Relaxed structures: HfV6Ge6

In HfV6Ge6, one V atom in 18 was replaced by Mo or W. All runs used one cell of 39 atoms, in which the atoms and the lattice relaxed.

HfV6Ge6 (P6/mmm), relaxed in r2SCAN:
{"group": "P6/mmm", "cell": {"a": 5.151, "c": 8.391}, "sites": [["Ge", "2c", "1/3", "2/3", 0], ["Ge", "2d", "1/3", "2/3", 0.5], ["Ge", "2e", 0, 0, 0.337], ["Hf", "1a", 0, 0, 0], ["V", "6i", 0, 0.5, 0.249]]}

HfV6Ge6 (P6/mmm), relaxed in PBEsol:
{"group": "P6/mmm", "cell": {"a": 5.116, "c": 8.343}, "sites": [["Ge", "2c", "1/3", "2/3", 0], ["Ge", "2d", "1/3", "2/3", 0.5], ["Ge", "2e", 0, 0, 0.339], ["Hf", "1a", 0, 0, 0], ["V", "6i", 0, 0.5, 0.2486]]}

Mo substituting for V in HfV6Ge6 (P6/mmm), 1 in 18, relaxed in r2SCAN:
{"group": "Cmm2", "cell": {"a": 8.948, "b": 15.476, "c": 8.396}, "sites": [["Ge", "2a", 0, 0, 0.3371], ["Ge", "2a", 0, 0, 0.6614], ["Ge", "4d", 0.1701, 0.5, 0.0024], ["Ge", "4d", 0.1716, 0.5, 0.4984], ["Ge", "4e", 0, 0.3317, 0.6606], ["Ge", "4e", 0, 0.3335, 0.3385], ["Ge", "8f", 0.1662, 0.1671, 0.0004], ["Ge", "8f", 0.1665, 0.1669, 0.4997], ["Hf", "2a", 0, 0, 0.999], ["Hf", "4e", 0, 0.3337, 0.0002], ["Mo", "2b", 0, 0.5, 0.7511], ["V", "2b", 0, 0.5, 0.249], ["V", "4c", 0.25, 0.25, 0.2487], ["V", "4c", 0.25, 0.25, 0.7514], ["V", "4e", 0, 0.1667, 0.7513], ["V", "4e", 0, 0.1669, 0.2492], ["V", "8f", 0.2476, 0.0841, 0.7514], ["V", "8f", 0.2498, 0.0836, 0.2487]]}

Mo substituting for V in HfV6Ge6 (P6/mmm), 1 in 18, relaxed in PBEsol:
{"group": "Cmm2", "cell": {"a": 8.886, "b": 15.372, "c": 8.354}, "sites": [["Ge", "2a", 0, 0, 0.3385], ["Ge", "2a", 0, 0, 0.6603], ["Ge", "4d", 0.1703, 0.5, 0.0023], ["Ge", "4d", 0.1713, 0.5, 0.4983], ["Ge", "4e", 0, 0.3317, 0.6586], ["Ge", "4e", 0, 0.3335, 0.3408], ["Ge", "8f", 0.1661, 0.1671, 0.0003], ["Ge", "8f", 0.1666, 0.167, 0.4997], ["Hf", "2a", 0, 0, 0.9992], ["Hf", "4e", 0, 0.3337, 0.0005], ["Mo", "2b", 0, 0.5, 0.7511], ["V", "2b", 0, 0.5, 0.2485], ["V", "4c", 0.25, 0.25, 0.2484], ["V", "4c", 0.25, 0.25, 0.7518], ["V", "4e", 0, 0.1667, 0.7511], ["V", "4e", 0, 0.1669, 0.249], ["V", "8f", 0.2477, 0.0841, 0.7516], ["V", "8f", 0.2498, 0.0837, 0.2485]]}

W substituting for V in HfV6Ge6 (P6/mmm), 1 in 18, relaxed in r2SCAN:
{"group": "Cmm2", "cell": {"a": 8.952, "b": 15.475, "c": 8.396}, "sites": [["Ge", "2a", 0, 0, 0.3372], ["Ge", "2a", 0, 0, 0.6614], ["Ge", "4d", 0.1706, 0.5, 0.0027], ["Ge", "4d", 0.1717, 0.5, 0.4983], ["Ge", "4e", 0, 0.3318, 0.66], ["Ge", "4e", 0, 0.3335, 0.3382], ["Ge", "8f", 0.1662, 0.1671, 0.0005], ["Ge", "8f", 0.1663, 0.167, 0.4998], ["Hf", "2a", 0, 0, 0.999], ["Hf", "4e", 0, 0.334, 0.9998], ["V", "2b", 0, 0.5, 0.2488], ["V", "4c", 0.25, 0.25, 0.2489], ["V", "4c", 0.25, 0.25, 0.7514], ["V", "4e", 0, 0.1669, 0.2491], ["V", "4e", 0, 0.167, 0.7515], ["V", "8f", 0.2475, 0.0842, 0.7515], ["V", "8f", 0.2499, 0.0836, 0.2489], ["W", "2b", 0, 0.5, 0.7513]]}

W substituting for V in HfV6Ge6 (P6/mmm), 1 in 18, relaxed in PBEsol:
{"group": "Cmm2", "cell": {"a": 8.892, "b": 15.372, "c": 8.354}, "sites": [["Ge", "2a", 0, 0, 0.3393], ["Ge", "2a", 0, 0, 0.6598], ["Ge", "4d", 0.171, 0.5, 0.0027], ["Ge", "4d", 0.1717, 0.5, 0.498], ["Ge", "4e", 0, 0.3316, 0.658], ["Ge", "4e", 0, 0.3335, 0.3406], ["Ge", "8f", 0.166, 0.1672, 0.0004], ["Ge", "8f", 0.1665, 0.1671, 0.4998], ["Hf", "2a", 0, 0, 0.9995], ["Hf", "4e", 0, 0.334, 0.0001], ["V", "2b", 0, 0.5, 0.2485], ["V", "4c", 0.25, 0.25, 0.2485], ["V", "4c", 0.25, 0.25, 0.7518], ["V", "4e", 0, 0.1668, 0.249], ["V", "4e", 0, 0.167, 0.7512], ["V", "8f", 0.2475, 0.0842, 0.7517], ["V", "8f", 0.2498, 0.0837, 0.2486], ["W", "2b", 0, 0.5, 0.7513]]}
